Relaxed structures: Ni

Biaxial strain was applied to pure Ni in the (10-10) plane. Positive strain is tensile. The atoms and the rest of the lattice relaxed, so that the only stress is the imposed one.

Ni (P63/mmc), -1% biaxial strain in the (10-10) plane, spin-polarized, relaxed in PBEsol (VASP):
{"group": "Cmcm", "cell": {"a": 2.419, "b": 4.271, "c": 3.98}, "sites": [["Ni", "4c", 0, 0.3357, 0.75]]}

Ni (P63/mmc), -1% biaxial strain in the (10-10) plane, spin-polarized, relaxed in LDA (GPAW):
{"group": "Cmcm", "cell": {"a": 2.394, "b": 4.228, "c": 3.933}, "sites": [["Ni", "4c", 0, 0.3356, 0.75]]}

Ni (P63/mmc), -1% biaxial strain in the (10-10) plane, spin-polarized, relaxed in r2SCAN (VASP):
{"group": "Cmcm", "cell": {"a": 2.424, "b": 4.272, "c": 4.028}, "sites": [["Ni", "4c", 0, 0.3353, 0.75]]}

Ni (P63/mmc), -2% biaxial strain in the (10-10) plane, spin-polarized, relaxed in PBEsol (VASP):
{"group": "Cmcm", "cell": {"a": 2.395, "b": 4.313, "c": 3.94}, "sites": [["Ni", "4c", 0, 0.338, 0.75]]}

Ni (P63/mmc), -2% biaxial strain in the (10-10) plane, spin-polarized, relaxed in LDA (GPAW):
{"group": "Cmcm", "cell": {"a": 2.37, "b": 4.27, "c": 3.894}, "sites": [["Ni", "4c", 0, 0.3379, 0.75]]}

Ni (P63/mmc), -2% biaxial strain in the (10-10) plane, spin-polarized, relaxed in r2SCAN (VASP):
{"group": "Cmcm", "cell": {"a": 2.399, "b": 4.308, "c": 3.988}, "sites": [["Ni", "4c", 0, 0.3378, 0.75]]}

Ni (P63/mmc), -3% biaxial strain in the (10-10) plane, spin-polarized, relaxed in PBEsol (VASP):
{"group": "Cmcm", "cell": {"a": 2.37, "b": 4.36, "c": 3.9}, "sites": [["Ni", "4c", 0, 0.3403, 0.75]]}

Ni (P63/mmc), -3% biaxial strain in the (10-10) plane, spin-polarized, relaxed in LDA (GPAW):
{"group": "Cmcm", "cell": {"a": 2.346, "b": 4.317, "c": 3.854}, "sites": [["Ni", "4c", 0, 0.3403, 0.75]]}

Ni (P63/mmc), -3% biaxial strain in the (10-10) plane, spin-polarized, relaxed in r2SCAN (VASP):
{"group": "Cmcm", "cell": {"a": 2.375, "b": 4.356, "c": 3.947}, "sites": [["Ni", "4c", 0, 0.3406, 0.75]]}

Ni (P63/mmc), -3% biaxial strain in the (10-10) plane, other dimensions held, spin-polarized, relaxed in PBEsol (VASP):
{"group": "Cmcm", "cell": {"a": 2.37, "b": 4.232, "c": 3.9}, "sites": [["Ni", "4c", 0, 0.3372, 0.75]]}

Ni (P63/mmc), -3% biaxial strain in the (10-10) plane, other dimensions held, spin-polarized, relaxed in LDA (GPAW):
{"group": "Cmcm", "cell": {"a": 2.346, "b": 4.189, "c": 3.854}, "sites": [["Ni", "4c", 0, 0.3371, 0.75]]}

Ni (P63/mmc), -3% biaxial strain in the (10-10) plane, other dimensions held, spin-polarized, relaxed in r2SCAN (VASP):
{"group": "Cmcm", "cell": {"a": 2.375, "b": 4.241, "c": 3.947}, "sites": [["Ni", "4c", 0, 0.3373, 0.75]]}
